Relaxed structures from a DFT study of interstitial Ti in Y3Al5O12 (Ia-3d)

They can include metastable forms and reference structures, such as a clean host or a free molecule. Learned potentials proposed many of the starting structures, and made any amorphous part.

A periodic cell (Al20O48TiY12, charge +4), relaxed in r2SCAN:
81
Lattice="6.0052 6.0052 -6.0052 6.0052 6.0052 6.0052 6.0052 -6.0052 -6.0052" pbc="T T T"
O 11.621 0.723 -10.174
Al 10.891 -0.816 -9.654
O 13.158 2.252 -8.642
O 9.392 1.351 -8.355
Ti 11.186 1.485 -8.219
Al 12.637 3.758 -7.867
O 8.39 3.398 -7.227
O 7.786 -0.357 -6.606
O 6.595 -4.192 -6.426
O 11.366 1.669 -6.422
O 12.65 4.281 -6.256
Al 9.016 -1.496 -6.033
Al 9.029 4.515 -6.015
Y 8.92 1.504 -5.926
Y 14.937 4.51 -5.938
Al 11.99 6.048 -5.924
O 6.61 1.808 -5.648
O 10.228 -0.374 -5.394
O 7.791 5.662 -5.407
O 13.794 6.433 -5.373
O 5.384 4.361 -5.25
O 8.409 -2.641 -4.793
O 14.372 2.591 -4.792
O 9.601 3.366 -4.789
Y 6.053 -2.906 -4.695
Y 11.997 3.003 -4.538
Al 6.083 2.913 -4.447
O 6.313 -0.584 -4.246
O 12.354 0.579 -4.175
O 11.672 5.406 -4.192
O 15.261 4.739 -3.655
O 8.637 1.198 -3.601
O 9.43 7.212 -3.601
O 13.177 8.451 -3.351
O 4.799 2.459 -3.341
O 7.24 3.608 -3.322
Y 4.441 0.109 -3.051
Al 7.438 0.08 -3.071
Y 7.694 5.934 -3.05
Al 9.069 8.943 -3.055
Y 10.505 0.007 -3.001
Al 9.054 2.998 -2.974
Al 14.925 2.977 -2.987
Al 10.575 6.007 -2.982
Y 13.547 6.016 -2.994
O 10.788 2.346 -2.663
O 13.191 3.615 -2.67
O 4.989 -2.506 -2.603
O 8.216 -1.38 -2.381
O 2.601 1.227 -2.375
O 9.446 4.778 -2.391
O 5.595 5.508 -1.992
O 6.336 0.583 -1.798
O 11.668 6.675 -1.787
Al 11.982 3.017 -1.568
Y 12.004 9.019 -1.5
Y 6.053 2.911 -1.443
O 8.433 2.623 -1.208
O 3.619 3.381 -1.238
O 9.578 8.7 -1.217
O 4.237 -0.365 -0.621
O 10.214 0.317 -0.584
O 7.755 6.341 -0.617
O 11.389 4.246 -0.443
Al 12.054 0.083 -0.061
Al 11.98 6.024 -0.054
Y 3.029 1.51 -0.032
Al 9.034 1.516 0.034
Y 9.024 4.512 -0.019
Al 8.971 7.508 -0.029
Al 6.036 5.933 0.114
O 6.585 4.198 0.35
O 5.371 1.793 0.4
O 10.214 6.406 0.573
O 9.623 2.68 1.253
Al 5.955 3.024 1.516
O 8.656 4.827 2.417
O 4.748 3.668 2.656
Al 8.885 3.095 2.971
Al 7.49 6.004 3.046
O 6.351 5.363 4.253

A periodic cell (Al20O48TiY12, charge +2), relaxed in r2SCAN:
81
Lattice="6.0052 6.0052 -6.0052 6.0052 6.0052 6.0052 6.0052 -6.0052 -6.0052" pbc="T T T"
O 11.682 0.188 -10.116
Al 10.481 -0.265 -8.885
O 13.296 2.396 -8.696
O 9.494 1.191 -8.625
Al 12.001 2.94 -7.589
O 8.466 3.354 -7.236
O 7.841 -0.388 -6.577
O 12.56 4.18 -6.455
O 11.391 1.775 -6.414
O 6.418 -4.161 -6.094
Al 9.158 -1.464 -6.06
Y 9.016 1.52 -5.964
Al 9.035 4.507 -6.024
Y 15.011 4.496 -5.979
Al 6.064 5.91 -6.018
Al 11.976 5.951 -6.025
O 6.638 1.844 -5.687
O 7.828 5.657 -5.454
O 10.273 -0.314 -5.371
O 13.707 6.291 -5.417
O 8.729 -2.615 -4.799
O 14.364 2.635 -4.787
O 9.631 3.396 -4.796
Ti 4.791 -4.212 -4.513
Y 6.622 -2.385 -4.509
Al 6.001 3.017 -4.522
Y 12.01 3.009 -4.5
O 6.388 -0.277 -4.209
O 12.4 0.629 -4.214
O 11.634 5.359 -4.224
O 8.688 1.271 -3.638
O 15.296 4.705 -3.59
O 9.423 7.206 -3.596
O 4.782 2.402 -3.393
O 7.215 3.642 -3.412
O 13.199 8.377 -3.317
Y 10.522 0.016 -3.044
Y 4.493 0.098 -3.029
Al 9.011 3.037 -3.033
Al 14.955 2.973 -2.984
Y 7.56 6.006 -2.963
Al 10.533 5.981 -3.003
Y 13.491 6.002 -3.028
Al 9.125 8.982 -2.961
O 4.845 -2.589 -2.92
Al 7.54 0.156 -2.948
O 10.777 2.387 -2.595
O 13.186 3.561 -2.552
O 8.615 -1.162 -2.429
O 9.393 4.788 -2.383
O 2.611 1.238 -2.34
O 6.376 0.653 -1.75
O 11.654 6.618 -1.8
O 5.652 5.329 -1.688
Y 6.014 3.016 -1.502
Y 12.01 9.01 -1.503
Al 11.943 2.999 -1.421
O 8.326 2.655 -1.315
O 3.651 3.377 -1.252
O 9.618 8.659 -1.2
O 4.236 -0.388 -0.665
O 7.785 6.397 -0.622
O 10.195 0.498 -0.381
O 11.394 4.288 -0.31
Al 8.732 1.477 -0.123
Y 3.094 1.493 0.026
Y 9.004 4.562 -0.043
Al 6.035 6.013 0.03
Al 11.978 6.126 -0.04
Al 8.981 7.534 0
O 11.377 10.203 0.315
O 5.399 1.784 0.389
O 6.639 4.218 0.41
O 10.204 6.424 0.594
O 9.183 2.678 1.11
Al 6.015 3.002 1.52
O 8.656 4.83 2.449
O 4.843 3.642 2.684
Al 8.909 3.063 3.012
Al 7.505 6.038 3.02
O 6.351 5.466 4.231

A periodic cell (Al20O48TiY12, charge +2, atomic moments summing to 1.8 μB), relaxed in r2SCAN:
81
Lattice="6.0052 6.0052 -6.0052 6.0052 6.0052 6.0052 6.0052 -6.0052 -6.0052" pbc="T T T"
O 11.715 0.104 -10.127
Al 10.506 -0.301 -8.895
O 9.534 1.187 -8.732
O 13.313 2.432 -8.66
Al 11.992 2.949 -7.582
O 8.483 3.339 -7.241
O 7.864 -0.35 -6.63
O 11.382 1.773 -6.42
O 12.555 4.183 -6.442
O 6.437 -4.163 -6.09
Al 9.137 -1.453 -6.061
Al 9.05 4.504 -6.035
Y 15.005 4.493 -5.978
Al 6.083 5.888 -5.996
Al 11.974 5.952 -6.024
Y 9.017 1.526 -5.942
O 6.641 1.831 -5.676
O 7.849 5.653 -5.464
O 10.267 -0.317 -5.367
O 13.7 6.292 -5.414
O 8.66 -2.578 -4.791
O 14.369 2.63 -4.788
O 9.639 3.402 -4.793
Ti 4.728 -4.274 -4.522
Y 6.546 -2.458 -4.501
Al 6.004 3.016 -4.524
Y 12.011 3.007 -4.501
O 6.425 -0.342 -4.217
O 12.404 0.637 -4.214
O 11.633 5.366 -4.22
O 8.686 1.265 -3.64
O 15.296 4.696 -3.593
O 9.417 7.224 -3.604
O 4.785 2.405 -3.391
O 7.219 3.64 -3.417
O 13.187 8.377 -3.303
Y 10.533 0.016 -3.062
Y 4.498 0.097 -3.033
Al 9.009 3.042 -3.036
Al 14.955 2.97 -2.983
Y 7.557 6.017 -2.958
Al 10.526 5.993 -3.007
Y 13.497 6.003 -3.03
Al 9.112 9.001 -2.954
O 4.841 -2.551 -2.913
Al 7.55 0.136 -2.948
O 10.775 2.381 -2.586
O 13.187 3.552 -2.562
O 8.652 -1.139 -2.38
O 9.392 4.795 -2.386
O 2.618 1.243 -2.332
O 6.382 0.649 -1.759
O 11.649 6.628 -1.804
O 5.658 5.328 -1.676
Y 6.015 3.019 -1.502
Y 11.994 8.992 -1.503
Al 11.952 2.992 -1.425
O 8.323 2.662 -1.328
O 3.647 3.384 -1.243
O 9.628 8.65 -1.199
O 4.241 -0.38 -0.67
O 7.79 6.397 -0.615
O 10.184 0.521 -0.294
O 11.431 4.307 -0.342
Al 8.699 1.5 -0.118
Y 3.097 1.502 0.031
Y 9.01 4.564 -0.046
Al 6.037 6.012 0.034
Al 11.999 6.112 -0.048
Al 8.992 7.529 0.004
O 11.375 10.184 0.297
O 5.405 1.788 0.388
O 6.637 4.222 0.413
O 10.222 6.419 0.601
O 9.107 2.712 1.113
Al 6.016 3.007 1.522
O 8.65 4.851 2.459
O 4.83 3.643 2.673
Al 8.895 3.086 2.991
Al 7.502 6.052 3.031
O 6.34 5.482 4.238

A periodic cell (Al20O48TiY12, atomic moments summing to 2.1 μB), relaxed in r2SCAN:
81
Lattice="6.0052 6.0052 -6.0052 6.0052 6.0052 6.0052 6.0052 -6.0052 -6.0052" pbc="T T T"
O 11.696 0.485 -10.2
Al 10.514 -0.008 -8.991
O 13.21 2.519 -8.682
O 9.382 1.211 -8.393
Al 11.995 3.005 -7.506
O 8.363 3.37 -7.197
O 7.799 -0.371 -6.623
O 11.412 1.778 -6.374
O 12.646 4.195 -6.373
O 6.497 -4.199 -6.33
Al 17.959 5.955 -6.054
Al 9.017 -1.504 -6.023
Al 11.982 -0.014 -5.962
Y 9.008 1.501 -6.004
Al 9.017 4.505 -6.01
Y 15.004 4.508 -5.999
Al 12.047 5.964 -6.016
O 6.634 1.795 -5.653
O 7.81 5.693 -5.507
O 10.205 -0.371 -5.37
O 13.792 6.359 -5.397
O 8.518 -2.685 -4.815
O 14.401 2.649 -4.795
O 9.617 3.375 -4.789
Ti 7.479 -4.479 -4.499
Y 5.695 -2.678 -4.504
Al 6.01 2.988 -4.519
Y 12.016 2.999 -4.504
O 6.425 -0.525 -4.252
O 12.366 0.613 -4.216
O 11.639 5.4 -4.22
O 8.66 1.223 -3.612
O 15.385 4.81 -3.64
O 9.32 7.205 -3.499
O 4.796 2.416 -3.39
O 7.245 3.548 -3.385
O 13.221 8.383 -3.358
Y 4.499 -0.019 -3.075
Al 9.06 -2.943 -2.955
Al 7.523 0.026 -3.002
Y 10.509 0.01 -3.011
Al 9.054 2.966 -2.992
Al 15.027 3.033 -3.048
Al 10.51 5.999 -2.999
Y 13.515 6.008 -3.006
Al 14.968 9.008 -2.965
Y 7.518 5.713 -2.71
O 10.822 2.367 -2.634
O 13.236 3.605 -2.635
O 4.705 -2.383 -2.527
O 2.617 1.234 -2.461
O 8.657 -1.189 -2.408
O 9.465 4.722 -2.383
O 6.395 0.593 -1.785
O 11.646 6.654 -1.813
O 5.565 5.37 -1.718
Y 6.046 2.962 -1.502
Al 12.012 3.021 -1.502
Y 12.02 9.003 -1.503
O 3.637 3.444 -1.287
O 8.418 2.616 -1.218
O 9.602 8.667 -1.205
O 4.286 -0.451 -0.62
O 10.202 0.355 -0.595
O 11.396 4.307 -0.478
O 7.776 6.391 -0.546
Y 3.284 1.493 -0.294
Al 8.987 1.488 0
Al 12.012 6.056 -0.041
Al 9.003 7.53 0
Y 9.03 4.511 0.072
O 5.455 1.766 0.381
O 6.594 4.212 0.385
O 11.412 10.204 0.354
O 10.24 6.441 0.576
O 9.544 2.587 1.248
Al 6.021 2.999 1.513
O 8.575 4.774 2.423
O 4.811 3.603 2.646
Al 7.486 6.011 2.999
O 6.35 5.413 4.206

A periodic cell (Al20O48TiY12, charge -2), relaxed in r2SCAN:
81
Lattice="6.0052 6.0052 -6.0052 6.0052 6.0052 6.0052 6.0052 -6.0052 -6.0052" pbc="T T T"
O 11.676 0.467 -10.218
Al 10.514 -0.006 -8.998
O 13.223 2.532 -8.668
O 9.375 1.212 -8.399
Al 12.001 3.009 -7.508
O 8.362 3.367 -7.194
O 7.797 -0.364 -6.616
O 11.403 1.792 -6.369
O 12.66 4.193 -6.368
O 6.476 -4.208 -6.349
Al 9.016 -1.501 -6.02
Al 11.982 -0.011 -5.964
Y 9.01 1.501 -6.008
Al 9.021 4.506 -6.012
Y 15.006 4.506 -5.999
Al 12.053 5.976 -6.016
O 6.63 1.794 -5.663
O 7.799 5.667 -5.534
O 10.198 -0.363 -5.358
O 13.803 6.35 -5.383
O 8.539 -2.66 -4.797
O 14.391 2.662 -4.797
O 9.618 3.368 -4.794
Y 5.704 -2.697 -4.502
Al 6.009 2.989 -4.53
Y 12.009 3.005 -4.504
O 6.428 -0.509 -4.251
O 12.352 0.622 -4.213
O 11.645 5.396 -4.214
O 15.378 4.817 -3.652
O 8.666 1.212 -3.625
O 9.344 7.213 -3.464
O 4.775 2.435 -3.437
O 7.253 3.514 -3.424
O 13.222 8.387 -3.347
Y 4.505 0.017 -3.024
Al 7.532 0.015 -3.006
Y 10.509 0.009 -3.01
Al 9.037 2.963 -2.992
Al 15.026 3.034 -3.047
Al 10.508 5.993 -2.994
Y 13.514 6.007 -3.002
Al 14.974 9.018 -2.973
Al 9.053 9.053 -2.955
Y 7.505 5.7 -2.688
O 10.821 2.357 -2.641
O 13.223 3.616 -2.64
O 4.697 -2.402 -2.514
O 2.583 1.248 -2.498
O 8.669 -1.192 -2.404
O 9.496 4.695 -2.398
O 6.439 0.57 -1.771
O 11.649 6.652 -1.814
O 5.518 5.404 -1.693
Y 6.023 2.979 -1.504
Al 12.004 3.019 -1.503
Y 12.019 9 -1.502
O 3.606 3.495 -1.314
O 8.438 2.577 -1.23
O 9.609 8.668 -1.192
O 4.314 -0.49 -0.603
O 10.202 0.345 -0.599
O 11.41 4.314 -0.488
O 7.764 6.425 -0.507
Y 3.319 1.505 -0.327
Al 11.965 -0.044 -0.044
Al 8.993 1.48 0.003
Y 8.996 4.508 0.025
Al 12.002 6.047 -0.03
Al 9.007 7.532 0.015
O 11.412 10.201 0.339
O 5.495 1.755 0.421
O 6.575 4.233 0.427
O 10.242 6.439 0.57
O 9.521 2.583 1.248
Ti 1.51 1.51 1.485
Al 6.021 3 1.524
O 8.575 4.772 2.433
O 4.812 3.602 2.66
Al 7.482 6.008 2.986
O 6.348 5.408 4.196

A periodic cell (Al20O48TiY12, charge -1, atomic moments summing to 1.3 μB), relaxed in r2SCAN:
81
Lattice="6.0052 6.0052 -6.0052 6.0052 6.0052 6.0052 6.0052 -6.0052 -6.0052" pbc="T T T"
O 11.694 0.471 -10.206
Al 10.507 -0.006 -8.997
O 13.207 2.533 -8.684
O 9.373 1.213 -8.4
Al 11.997 3.01 -7.501
O 8.366 3.359 -7.201
O 7.796 -0.361 -6.618
O 11.398 1.791 -6.366
O 12.656 4.196 -6.367
O 6.481 -4.196 -6.333
Al 9.016 -1.493 -6.019
Al 11.976 -0.01 -5.958
Y 9.006 1.498 -6.006
Al 9.027 4.496 -6.019
Y 15.002 4.508 -5.998
Al 12.047 5.978 -6.017
O 6.628 1.791 -5.661
O 7.816 5.676 -5.549
O 10.197 -0.359 -5.352
O 13.797 6.353 -5.385
O 8.532 -2.676 -4.808
O 14.394 2.667 -4.794
O 9.623 3.367 -4.794
Y 5.726 -2.71 -4.508
Al 6.013 2.995 -4.531
Y 12.015 3.003 -4.501
Ti 7.537 7.48 -4.506
O 6.423 -0.53 -4.246
O 12.351 0.622 -4.214
O 11.645 5.395 -4.217
O 15.376 4.819 -3.655
O 8.665 1.217 -3.624
O 9.333 7.199 -3.454
O 4.782 2.436 -3.43
O 7.252 3.54 -3.418
O 13.224 8.387 -3.351
Al 15.026 3.041 -3.05
Al 9.054 -2.952 -2.952
Y 4.501 0.022 -3.037
Al 7.533 0.019 -3.006
Y 10.51 0.012 -3.009
Al 9.041 2.965 -2.992
Al 10.518 5.989 -2.99
Y 13.513 6.008 -3.005
Al 14.977 9.016 -2.976
Y 7.506 5.697 -2.662
O 10.82 2.356 -2.643
O 13.226 3.619 -2.641
O 4.714 -2.396 -2.54
O 2.589 1.246 -2.486
O 8.668 -1.192 -2.407
O 9.483 4.707 -2.39
O 6.431 0.577 -1.777
O 11.655 6.652 -1.81
O 5.528 5.4 -1.7
Y 6.038 2.983 -1.501
Al 12.004 3.019 -1.509
Y 12.021 9 -1.503
O 3.61 3.479 -1.301
O 8.437 2.575 -1.226
O 9.602 8.674 -1.192
O 4.3 -0.47 -0.617
O 10.204 0.34 -0.597
O 11.405 4.298 -0.467
O 7.764 6.423 -0.517
Y 3.294 1.504 -0.332
Al 11.963 -0.045 -0.051
Al 8.996 1.477 0.005
Y 8.985 4.506 0.027
Al 12.003 6.045 -0.031
Al 9.007 7.535 0.017
O 11.417 10.205 0.335
O 5.461 1.76 0.41
O 6.573 4.229 0.431
O 10.239 6.434 0.573
O 9.548 2.589 1.241
Al 6.012 2.995 1.526
O 8.581 4.775 2.426
O 4.808 3.599 2.665
Al 7.483 6.008 2.983
O 6.346 5.412 4.194

A periodic cell (Al20O48TiY12, charge +1, atomic moments summing to 2.9 μB), relaxed in r2SCAN:
81
Lattice="6.0052 6.0052 -6.0052 6.0052 6.0052 6.0052 6.0052 -6.0052 -6.0052" pbc="T T T"
O 11.698 0.505 -10.2
Al 10.511 -0.007 -8.993
O 13.203 2.5 -8.696
O 9.384 1.219 -8.403
Al 11.996 3.012 -7.508
O 8.373 3.372 -7.204
O 7.792 -0.372 -6.612
O 11.407 1.785 -6.381
O 12.648 4.201 -6.375
O 6.511 -4.191 -6.319
Al 9.017 -1.501 -6.022
Al 11.974 -0.003 -5.967
Y 9.005 1.503 -6
Al 9.026 4.504 -6.015
Y 15.005 4.505 -5.998
Al 12.051 5.969 -6.01
O 6.615 1.787 -5.646
O 7.818 5.689 -5.502
O 10.207 -0.368 -5.371
O 13.797 6.367 -5.398
O 8.502 -2.687 -4.815
O 14.406 2.643 -4.789
O 9.615 3.378 -4.787
Y 5.723 -2.715 -4.504
Al 6.007 2.991 -4.513
Y 12.016 2.999 -4.506
Ti 7.513 7.503 -4.506
O 6.381 -0.551 -4.233
O 12.372 0.609 -4.221
O 11.638 5.4 -4.222
O 8.649 1.219 -3.611
O 15.384 4.809 -3.639
O 9.326 7.196 -3.506
O 4.795 2.401 -3.379
O 7.236 3.559 -3.375
O 13.228 8.401 -3.364
Y 4.506 0.031 -3.035
Al 7.518 0.014 -3.004
Y 10.51 0.01 -3.012
Al 9.047 2.965 -2.999
Al 15.018 3.041 -3.043
Al 10.512 5.989 -2.995
Y 13.513 6.011 -3.009
Al 14.975 9.013 -2.966
Y 7.509 5.73 -2.727
O 4.726 -2.365 -2.566
O 10.815 2.368 -2.634
O 13.229 3.609 -2.629
O 8.654 -1.197 -2.408
O 2.631 1.23 -2.449
O 9.445 4.726 -2.366
O 6.383 0.603 -1.792
O 11.643 6.642 -1.806
O 5.571 5.37 -1.724
Y 6.038 2.97 -1.502
Al 12.003 3.021 -1.501
Y 12.02 9.001 -1.502
O 3.639 3.439 -1.281
O 8.407 2.628 -1.211
O 9.604 8.653 -1.199
O 4.284 -0.436 -0.638
O 10.207 0.357 -0.595
O 7.78 6.378 -0.557
O 11.376 4.285 -0.437
Y 3.283 1.5 -0.28
Al 8.997 1.493 0
Y 8.98 4.505 0.033
Al 12.008 6.047 -0.038
Al 9.008 7.517 0.011
O 5.451 1.774 0.372
O 6.609 4.215 0.374
O 11.417 10.206 0.356
O 10.22 6.384 0.601
O 9.564 2.631 1.229
Al 6.019 3.003 1.509
O 8.632 4.795 2.401
O 4.808 3.598 2.645
Al 7.497 6.007 2.989
Al 3.059 3.059 3.058
O 6.362 5.411 4.2
Al 5.951 5.95 5.95

A periodic cell (Al20O48TiY12, charge +3, atomic moments summing to 0.9 μB), relaxed in r2SCAN:
81
Lattice="6.0052 6.0052 -6.0052 6.0052 6.0052 6.0052 6.0052 -6.0052 -6.0052" pbc="T T T"
O 11.65 0.676 -10.238
Al 10.896 -0.822 -9.664
O 13.164 2.254 -8.652
O 9.333 1.368 -8.356
Ti 11.176 1.45 -8.291
Al 12.59 3.716 -7.827
O 8.382 3.425 -7.223
O 7.791 -0.357 -6.613
O 6.602 -4.193 -6.433
O 11.387 1.701 -6.364
O 12.662 4.303 -6.236
Al 9.008 -1.499 -6.03
Y 8.973 1.508 -5.961
Al 9.037 4.518 -6.008
Y 14.932 4.509 -5.945
Al 11.996 6.067 -5.919
O 6.625 1.807 -5.66
O 10.223 -0.389 -5.391
O 7.798 5.658 -5.411
O 13.798 6.442 -5.366
O 5.383 4.334 -5.269
O 8.403 -2.642 -4.793
O 14.377 2.585 -4.793
O 9.596 3.371 -4.781
Y 6.024 -2.932 -4.652
Y 11.983 2.99 -4.556
Al 6.085 2.897 -4.451
O 6.331 -0.557 -4.261
O 12.359 0.573 -4.164
O 11.674 5.422 -4.188
O 15.265 4.731 -3.667
O 8.648 1.185 -3.594
O 9.425 7.211 -3.596
O 13.163 8.474 -3.354
O 4.799 2.448 -3.344
O 7.255 3.581 -3.332
Al 7.439 0.075 -3.059
Y 7.684 5.918 -3.055
Y 10.511 0.006 -3.011
Y 4.456 0.059 -3.03
Al 9.056 2.989 -2.974
Al 14.93 2.965 -2.993
Al 10.575 6.011 -2.978
Y 13.555 6.023 -2.987
Al 9.04 8.942 -3.047
O 10.79 2.35 -2.656
O 13.2 3.612 -2.668
O 4.977 -2.371 -2.612
O 8.194 -1.393 -2.365
O 2.615 1.214 -2.373
O 9.447 4.777 -2.391
O 5.617 5.435 -2.013
O 6.344 0.599 -1.788
O 11.667 6.673 -1.781
Al 11.99 3.021 -1.564
Y 12.006 9.019 -1.496
Y 6.035 2.941 -1.447
O 8.432 2.629 -1.203
O 3.608 3.378 -1.239
O 9.58 8.696 -1.212
O 4.241 -0.351 -0.595
O 10.207 0.312 -0.595
O 7.768 6.34 -0.627
O 11.393 4.24 -0.429
Al 12.058 0.081 -0.061
Y 3.025 1.512 -0.03
Al 9.034 1.515 0.029
Y 9.021 4.515 -0.012
Al 11.992 6.021 -0.046
Al 8.976 7.502 -0.026
Al 6.023 5.98 0.095
O 5.371 1.815 0.4
O 6.577 4.224 0.351
O 10.216 6.4 0.578
O 9.623 2.675 1.249
Al 5.944 3.051 1.515
O 8.643 4.823 2.405
O 4.73 3.672 2.663
Al 8.89 3.095 2.982
Al 7.494 6 3.05
O 6.35 5.362 4.255

A periodic cell (Al20O48TiY12, charge +3, atomic moments summing to 0.9 μB), relaxed in r2SCAN:
81
Lattice="6.0052 6.0052 -6.0052 6.0052 6.0052 6.0052 6.0052 -6.0052 -6.0052" pbc="T T T"
O 11.606 0.567 -10.243
Al 9.02 -2.986 -8.997
Al 10.456 -0.033 -9.029
O 13.205 2.374 -8.674
O 9.361 1.185 -8.415
Al 11.992 2.974 -7.524
O 8.376 3.277 -7.296
O 7.838 -0.388 -6.611
O 6.591 -4.25 -6.394
O 11.385 1.767 -6.366
O 12.672 4.17 -6.428
Al 8.886 4.445 -6.184
Al 9.036 -1.519 -6.013
Al 6.104 -0.03 -5.991
Y 9.028 1.44 -6.013
Y 15.03 4.487 -6.015
O 6.668 1.78 -5.6
O 13.846 6.339 -5.459
O 10.229 -0.402 -5.358
O 7.901 5.624 -5.298
O 8.407 -2.67 -4.828
O 9.555 3.48 -4.779
O 14.381 2.654 -4.75
Y 5.978 -3.015 -4.535
Y 12.097 2.913 -4.508
Al 6.024 2.99 -4.497
O 11.811 5.27 -4.325
O 6.377 -0.624 -4.234
O 12.412 0.576 -4.218
Ti 10.018 5.417 -4.234
O 8.663 1.172 -3.616
O 15.361 4.763 -3.645
O 9.381 7.203 -3.511
O 4.784 2.364 -3.406
O 13.237 8.373 -3.425
O 7.234 3.605 -3.337
Al 8.959 -2.971 -3.073
Al 15.02 8.939 -3.056
Y 4.529 -0.024 -3.049
Al 7.526 -0.044 -3.024
Y 10.543 -0.038 -2.998
Al 8.962 2.891 -2.978
Y 7.332 6.019 -2.951
Y 13.486 5.986 -3.004
O 10.77 2.434 -2.676
O 4.77 -2.406 -2.637
O 13.241 3.572 -2.611
O 8.655 -1.263 -2.396
O 2.673 1.18 -2.405
O 9.406 4.998 -2.341
Al 10.073 6.672 -1.918
O 6.372 0.571 -1.832
O 5.569 5.381 -1.78
O 11.769 6.679 -1.731
Y 5.981 2.972 -1.504
Al 11.988 3.006 -1.514
Y 12.111 9.021 -1.507
O 8.42 2.626 -1.221
O 3.635 3.369 -1.234
O 9.595 8.348 -1.238
O 10.237 0.333 -0.657
O 7.746 6.342 -0.601
O 4.21 -0.426 -0.472
O 11.411 4.218 -0.374
Al 6.129 -0.026 -0.102
Y 2.941 1.538 -0.123
Al 11.974 -0.004 -0.007
Al 9.045 1.47 -0.032
Al 5.96 5.952 0.014
Y 8.946 4.421 0.068
Al 8.865 7.462 0.155
O 11.432 10.201 0.348
O 5.393 1.712 0.353
O 6.573 4.173 0.365
O 10.194 6.339 0.415
O 9.638 2.586 1.197
Al 5.974 2.939 1.496
O 8.664 4.774 2.371
O 4.782 3.549 2.673
Al 7.532 5.978 2.999
O 6.458 5.374 4.255

A periodic cell (Al20O48TiY12, charge +2, atomic moments summing to 1.8 μB), relaxed in r2SCAN:
81
Lattice="6.0052 6.0052 -6.0052 6.0052 6.0052 6.0052 6.0052 -6.0052 -6.0052" pbc="T T T"
O 11.665 0.628 -10.267
Al 10.498 0.003 -9.108
O 13.265 2.435 -8.672
O 9.408 1.23 -8.45
Al 12.043 2.997 -7.536
O 8.417 3.364 -7.227
O 7.907 -0.354 -6.67
O 6.627 -4.209 -6.411
O 11.454 1.79 -6.368
O 12.589 4.265 -6.426
Y 14.901 4.56 -6.166
Al 6.221 -0.089 -6.092
Y 9.09 1.536 -6.071
Al 9.082 -1.508 -6.042
Al 9.018 4.523 -6.035
O 6.567 1.785 -5.642
O 13.77 6.422 -5.451
O 10.276 -0.352 -5.423
O 7.795 5.642 -5.442
O 8.422 -2.61 -4.843
O 14.399 2.703 -4.844
O 9.64 3.409 -4.817
Y 6.028 -3.01 -4.529
Al 6.276 3.134 -4.494
Y 11.927 3.184 -4.527
O 6.345 -0.558 -4.299
O 11.641 5.466 -4.233
O 8.647 1.265 -3.705
O 15.351 4.817 -3.69
O 9.409 7.261 -3.631
O 4.85 2.487 -3.547
O 13.238 8.363 -3.443
O 7.345 3.698 -3.311
Al 9.052 -2.949 -3.061
Y 10.5 0.007 -3.052
Al 7.494 0.072 -3.097
Y 13.538 6.051 -3.072
Y 4.505 -0.11 -2.966
Al 9.069 3.015 -3.017
Al 15.013 3.083 -3.009
Y 7.532 6.068 -3.02
Al 10.529 6.065 -2.985
O 4.814 -2.415 -2.659
O 10.837 2.376 -2.685
O 13.223 3.64 -2.674
O 8.629 -1.136 -2.515
O 2.686 1.24 -2.463
O 9.447 4.806 -2.404
O 6.366 0.639 -1.859
O 5.57 5.351 -1.891
O 11.643 6.625 -1.724
Y 6.01 2.975 -1.561
Y 12.082 9.113 -1.64
Al 12.038 3.001 -1.536
O 9.743 8.862 -1.355
O 8.45 2.594 -1.276
O 3.644 3.372 -1.27
O 7.668 6.285 -0.73
O 4.222 -0.359 -0.634
O 10.224 0.354 -0.628
O 11.447 4.248 -0.407
Al 5.922 5.901 -0.179
Y 9.046 4.445 -0.125
Al 12 0.024 -0.016
Al 6.001 0.052 -0.046
Y 3.017 1.514 -0.014
Al 9.026 1.498 -0.027
O 5.386 1.799 0.305
O 6.622 4.188 0.267
Ti 10.407 8.163 0.382
O 11.471 10.189 0.357
Al 8.13 7.058 0.731
O 9.771 6.329 0.857
O 9.638 2.65 1.165
Al 6.039 2.996 1.422
O 6.669 6.627 1.698
O 4.843 3.691 2.501
O 8.591 4.716 2.494
Al 9.029 2.98 2.963
Al 7.554 5.963 3.122
O 6.327 5.442 4.208
